Relaxed structures: Ta2W2Mo

A uniaxial stress strained Ta2W2Mo along [100]. Positive strain is tensile. The atoms and the rest of the lattice relaxed, so that the only stress is the imposed one.

Ta2W2Mo (I4mm), relaxed in LDA (VASP):
{"group": "I4mm", "cell": {"a": 3.17, "c": 15.916}, "sites": [["Mo", "2a", 0, 0, 0.3974], ["Ta", "2a", 0, 0, 0.1997], ["Ta", "2a", 0, 0, 0.9997], ["W", "2a", 0, 0, 0.6], ["W", "2a", 0, 0, 0.8032]]}

Ta2W2Mo (I4mm), +1% uniaxial strain along [100], relaxed in r2SCAN (our DFT code):
{"group": "Imm2", "cell": {"a": 3.196, "b": 3.238, "c": 16.056}, "sites": [["Mo", "2a", 0, 0, 0.6029], ["Ta", "2a", 0, 0, 0.0001], ["Ta", "2a", 0, 0, 0.8005], ["W", "2a", 0, 0, 0.1966], ["W", "2a", 0, 0, 0.3999]]}

Ta2W2Mo (I4mm), +1% uniaxial strain along [100], relaxed in PBEsol (our DFT code):
{"group": "Imm2", "cell": {"a": 3.179, "b": 3.22, "c": 15.956}, "sites": [["Mo", "2b", 0, 0.5, 0.6026], ["Ta", "2b", 0, 0.5, 0.0003], ["Ta", "2b", 0, 0.5, 0.8004], ["W", "2b", 0, 0.5, 0.1968], ["W", "2b", 0, 0.5, 0.4]]}

Ta2W2Mo (I4mm), +1% uniaxial strain along [100], relaxed in HSE06 (our DFT code):
{"group": "Imm2", "cell": {"a": 3.192, "b": 3.232, "c": 16.049}, "sites": [["Mo", "2a", 0, 0, 0.6033], ["Ta", "2a", 0, 0, 0.0003], ["Ta", "2a", 0, 0, 0.8007], ["W", "2a", 0, 0, 0.1959], ["W", "2a", 0, 0, 0.3998]]}

Ta2W2Mo (I4mm), +2% uniaxial strain along [100], relaxed in r2SCAN (our DFT code):
{"group": "Imm2", "cell": {"a": 3.188, "b": 3.27, "c": 16.01}, "sites": [["Mo", "2a", 0, 0, 0.6029], ["Ta", "2a", 0, 0, 0.0001], ["Ta", "2a", 0, 0, 0.8005], ["W", "2a", 0, 0, 0.1966], ["W", "2a", 0, 0, 0.3999]]}

Ta2W2Mo (I4mm), +2% uniaxial strain along [100], relaxed in PBEsol (our DFT code):
{"group": "Imm2", "cell": {"a": 3.171, "b": 3.252, "c": 15.912}, "sites": [["Mo", "2a", 0, 0, 0.6026], ["Ta", "2a", 0, 0, 0.0003], ["Ta", "2a", 0, 0, 0.8004], ["W", "2a", 0, 0, 0.1968], ["W", "2a", 0, 0, 0.3999]]}

Ta2W2Mo (I4mm), +2% uniaxial strain along [100], relaxed in HSE06 (our DFT code):
{"group": "Imm2", "cell": {"a": 3.183, "b": 3.264, "c": 15.999}, "sites": [["Mo", "2b", 0, 0.5, 0.6032], ["Ta", "2b", 0, 0.5, 0.0003], ["Ta", "2b", 0, 0.5, 0.8007], ["W", "2b", 0, 0.5, 0.196], ["W", "2b", 0, 0.5, 0.3998]]}

Ta2W2Mo (I4mm), +3% uniaxial strain along [100], relaxed in r2SCAN (our DFT code):
{"group": "Imm2", "cell": {"a": 3.18, "b": 3.302, "c": 15.962}, "sites": [["Mo", "2a", 0, 0, 0.6028], ["Ta", "2a", 0, 0, 0.0001], ["Ta", "2a", 0, 0, 0.8005], ["W", "2a", 0, 0, 0.1967], ["W", "2a", 0, 0, 0.3999]]}

Ta2W2Mo (I4mm), +3% uniaxial strain along [100], relaxed in PBEsol (our DFT code):
{"group": "Imm2", "cell": {"a": 3.162, "b": 3.284, "c": 15.865}, "sites": [["Mo", "2a", 0, 0, 0.6026], ["Ta", "2a", 0, 0, 0.0002], ["Ta", "2a", 0, 0, 0.8004], ["W", "2a", 0, 0, 0.1969], ["W", "2a", 0, 0, 0.3999]]}

Ta2W2Mo (I4mm), +3% uniaxial strain along [100], relaxed in LDA (VASP):
{"group": "Imm2", "cell": {"a": 3.145, "b": 3.265, "c": 15.779}, "sites": [["Mo", "2a", 0, 0, 0.6025], ["Ta", "2a", 0, 0, 0.0003], ["Ta", "2a", 0, 0, 0.8003], ["W", "2a", 0, 0, 0.197], ["W", "2a", 0, 0, 0.3999]]}

Ta2W2Mo (I4mm), +3% uniaxial strain along [100], relaxed in HSE06 (our DFT code):
{"group": "Imm2", "cell": {"a": 3.175, "b": 3.296, "c": 15.95}, "sites": [["Mo", "2b", 0, 0.5, 0.6032], ["Ta", "2b", 0, 0.5, 0.0002], ["Ta", "2b", 0, 0.5, 0.8007], ["W", "2b", 0, 0.5, 0.196], ["W", "2b", 0, 0.5, 0.3998]]}

Ta2W2Mo (I4mm), +3% uniaxial strain along [100], other dimensions held, relaxed in r2SCAN (our DFT code):
{"group": "Imm2", "cell": {"a": 3.205, "b": 3.302, "c": 16.103}, "sites": [["Mo", "2b", 0, 0.5, 0.603], ["Ta", "2b", 0, 0.5, 0.8006], ["Ta", "2b", 0, 0.5, 0], ["W", "2b", 0, 0.5, 0.1965], ["W", "2b", 0, 0.5, 0.3999]]}

Ta2W2Mo (I4mm), +3% uniaxial strain along [100], other dimensions held, relaxed in PBEsol (our DFT code):
{"group": "Imm2", "cell": {"a": 3.188, "b": 3.284, "c": 16.001}, "sites": [["Mo", "2a", 0, 0, 0.6027], ["Ta", "2a", 0, 0, 0.0002], ["Ta", "2a", 0, 0, 0.8004], ["W", "2a", 0, 0, 0.1968], ["W", "2a", 0, 0, 0.3999]]}

Ta2W2Mo (I4mm), +3% uniaxial strain along [100], other dimensions held, relaxed in HSE06 (our DFT code):
{"group": "Imm2", "cell": {"a": 3.2, "b": 3.296, "c": 16.097}, "sites": [["Mo", "2a", 0, 0, 0.6034], ["Ta", "2a", 0, 0, 0.0002], ["Ta", "2a", 0, 0, 0.8008], ["W", "2a", 0, 0, 0.1958], ["W", "2a", 0, 0, 0.3998]]}
